Relaxed structures: Mg6Pd8SbAs

In Mg6Pd8SbAs, every Sb atom was replaced by Pb or Bi. Each began in the structure of Mg6Pd8SbAs, and the atoms and the lattice relaxed within its symmetry.

Mg6Pd8PbAs (P2/m), relaxed in PBEsol (VASP):
{"group": "P2/m", "cell": {"a": 7.831, "b": 4.449, "c": 7.833, "beta": 110.63}, "sites": [["As", "1g", 0.5, 0, 0.5], ["Mg", "1a", 0, 0, 0], ["Mg", "1e", 0.5, 0.5, 0], ["Mg", "2m", 0.2508, 0, 0.7567], ["Mg", "2n", 0.2488, 0.5, 0.2425], ["Pb", "1f", 0, 0.5, 0.5], ["Pd", "2m", 0.1444, 0, 0.3726], ["Pd", "2m", 0.3793, 0, 0.1315], ["Pd", "2n", 0.126, 0.5, 0.8799], ["Pd", "2n", 0.3861, 0.5, 0.6213]]}

Mg6Pd8BiAs (P2/m), relaxed in PBEsol (VASP):
{"group": "P2/m", "cell": {"a": 7.826, "b": 4.474, "c": 7.846, "beta": 110.24}, "sites": [["As", "1g", 0.5, 0, 0.5], ["Bi", "1e", 0.5, 0.5, 0], ["Mg", "1a", 0, 0, 0], ["Mg", "1f", 0, 0.5, 0.5], ["Mg", "2m", 0.2428, 0, 0.7485], ["Mg", "2n", 0.2415, 0.5, 0.249], ["Pd", "2m", 0.1303, 0, 0.3802], ["Pd", "2m", 0.3719, 0, 0.1488], ["Pd", "2n", 0.117, 0.5, 0.8722], ["Pd", "2n", 0.3794, 0.5, 0.6121]]}
